Computed properties of Sc4IrRh3Pt4Zn4 (P-43m)

This crystal was derived from ScRhPtZn (F-43m) by replacing 25% of the Rh by Ir in an ordered pattern.

How was it computed?
We optimised the atoms and lattice with plane-wave r2SCAN in VASP, keeping the symmetry. For comparison we relaxed it with PBEsol (Quantum ESPRESSO) and the machine-learned potential PET-OMat-S.

Computing times, on virtual CPUs of a shared Intel Xeon server
Method | k-points | One run
r2SCAN (VASP) | 5×5×5 | not given
PBEsol (Quantum ESPRESSO) | 5×5×5 | 3.2 min on 8 CPUs
OFR2 (VASP) | 5×5×5 | not given
PET-OMat-S | n/a | under 1 s on 1 CPU
PBEsol+DMFT (w2dynamics) | 6×6×6 | not given
One run is the wall time to compute the 16-atom cell from scratch, at fixed geometry with those k-points, plus any analysis of its bands, orbitals and charges, which differs between methods. DMFT's k-points and times are for primitive cells, which can have fewer atoms, and one run covers its bands and all the iterations of its loop.

The density of states is a broadened average over interpolated bands, and can be 20% or more from the value at the Fermi level itself.

What does the calculation predict?
Formation energy (eV/atom): r2SCAN gives −0.911, PBEsol gives −0.834, PET-OMat-S gives −0.846
Volume per atom (Å³): r2SCAN gives 15.28, PBEsol gives 14.89, PET-OMat-S gives 15.62
Bulk modulus (GPa): PET-OMat-S gives 155
Density of states within 0.4 eV of E_F (states/eV per atom): r2SCAN gives 0.40, PBEsol gives 0.41

It has no band gap in r2SCAN. Dynamical mean-field theory (PBEsol+DMFT in w2dynamics; U = 4.5 eV and J = 0.67 eV on Rh d) describes the paramagnet at 600 K. Such results depend on U and J. The paramagnet is a Fermi liquid. It has a mass enhancement of 1.0 and no large unscreened d moment.

What is known of its stability?
At 0 K, PET-OMat-S finds no imaginary vibration at the zone centre.

Where are the atoms?
data_Sc4IrRh3Pt4Zn4
_symmetry_space_group_name_H-M 'P-43m'
_symmetry_Int_Tables_number 215
_cell_length_a 6.253
_cell_length_b 6.253
_cell_length_c 6.253
_cell_angle_alpha 90
_cell_angle_beta 90
_cell_angle_gamma 90
loop_
_atom_site_label
_atom_site_fract_x
_atom_site_fract_y
_atom_site_fract_z
Sc1 0.2493 0.2493 0.2493
Zn1 0.2502 0.2502 0.7498
Ir1 0.5 0.5 0.5
Rh1 0 0 0.5
Pt1 0 0 0
Pt2 0 0.5 0.5